Trigonal BeMg6Te7 from first principles

BeMg6Te7 was modelled from BeHg6Te7 (R3; itself made from HgTe by substitution) by replacing Hg by Mg.

Method
Structure relaxed by PBEsol in the program GPAW. Relaxed separately: the hybrid HSE06 (VASP), the machine-learned potential PET-OMAD-S and r2SCAN-L (VASP).

Computing times, on virtual CPUs of a shared Intel Xeon server
Method | k-points | One run
PBEsol (GPAW) | 3×3×3 | 2.8 min on 2 CPUs
r2SCAN-L (VASP) | 3×3×3 | not given
HSEsol (VASP) | 2×2×2 | not given
HSE06 (VASP) | 2×2×2 | not given
PET-OMAD-S | n/a | under 1 s on 1 CPU
One run is the wall time to compute the 14-atom cell from scratch, at fixed geometry with those k-points, plus any analysis of its bands, orbitals and charges, which differs between methods. Semilocal runs correct the energies, forces and stresses of HSE06 (VASP) for a coarse k-mesh, and a single run's time leaves them out.

Spin-orbit coupling is left out of the properties listed below, though the crystal holds Te. r2SCAN-L is an orbital-free form of r2SCAN, which takes the density's Laplacian in place of the kinetic energy density. r2SCAN-L typically makes a semiconductor's gap 0.8 eV too narrow. The HSE06 k-mesh is coarse, which can put its gap about 0.1 eV off.

Structure
data_BeMg6Te7
_symmetry_space_group_name_H-M 'R3'
_symmetry_Int_Tables_number 146
_cell_length_a 11.799
_cell_length_b 11.799
_cell_length_c 10.95
_cell_angle_alpha 90
_cell_angle_beta 90
_cell_angle_gamma 120
loop_
_atom_site_label
_atom_site_fract_x
_atom_site_fract_y
_atom_site_fract_z
Be1 0 0 0.5695
Te1 0.4282 0.2807 0.3256
Te2 0 0 0.345
Te3 0.2138 0.0386 0.6432
Mg1 0.188 0.2404 0.2459
Mg2 0.4796 0.0933 0.2305

Mg has 4 Te at 2.77 to 2.80 Å; Be has 4 Te at 2.46 Å.

Properties
Property | PBEsol | HSE06 | PET-OMAD-S | r2SCAN-L
Band gap (eV) | 2.42 | 3.32 | n/a | 2.97
Formation energy (eV/atom) | −0.737 | −0.939 | −0.744 | −0.909
Volume per atom (Å³) | 31.43 | 31.79 | 31.44 | 31.48
Bulk modulus (GPa) | 39 | n/a | 37 | n/a
Harmonic-mean electron mass (m_e) | 0.165 | 0.179 | n/a | 0.411
Harmonic-mean hole mass (m_e) | 0.39 | 0.41 | n/a | 0.46
Shear modulus (GPa) | 14 | n/a | 14 | n/a
Debye temperature from elasticity (K) | 198 | n/a | 196 | n/a

In PBEsol the gap is direct; the valence edge is mainly Te p; the conduction edge is mainly Te s and Mg s.

Stability
At 0 K, PBEsol finds no imaginary vibration at the zone centre.